Relaxed structures: Ba2FeMoO6

Hydrostatic pressure was applied to Ba2FeMoO6. The atoms and the lattice relaxed at each pressure.

Ba2FeMoO6 (Fm-3m), at 1.5 GPa, spin-polarized, relaxed in PBE (VASP):
{"group": "Fm-3m", "cell": {"a": 8.102}, "sites": [["Ba", "8c", 0.25, 0.25, 0.25], ["Fe", "4b", 0, 0, 0.5], ["Mo", "4a", 0, 0, 0], ["O", "24e", 0, 0, 0.2414]]}

Ba2FeMoO6 (Fm-3m), at 3 GPa, spin-polarized, relaxed in PBE (VASP):
{"group": "Fm-3m", "cell": {"a": 8.075}, "sites": [["Ba", "8c", 0.25, 0.25, 0.25], ["Fe", "4b", 0, 0, 0.5], ["Mo", "4a", 0, 0, 0], ["O", "24e", 0, 0, 0.2418]]}

Ba2FeMoO6 (Fm-3m), at 4.5 GPa, spin-polarized, relaxed in PBE (VASP):
{"group": "Fm-3m", "cell": {"a": 8.049}, "sites": [["Ba", "8c", 0.25, 0.25, 0.25], ["Fe", "4b", 0, 0, 0.5], ["Mo", "4a", 0, 0, 0], ["O", "24e", 0, 0, 0.2422]]}

Ba2FeMoO6 (Fm-3m), at 6 GPa, spin-polarized, relaxed in PBE (VASP):
{"group": "Fm-3m", "cell": {"a": 8.024}, "sites": [["Ba", "8c", 0.25, 0.25, 0.25], ["Fe", "4b", 0, 0, 0.5], ["Mo", "4a", 0, 0, 0], ["O", "24e", 0, 0, 0.2426]]}
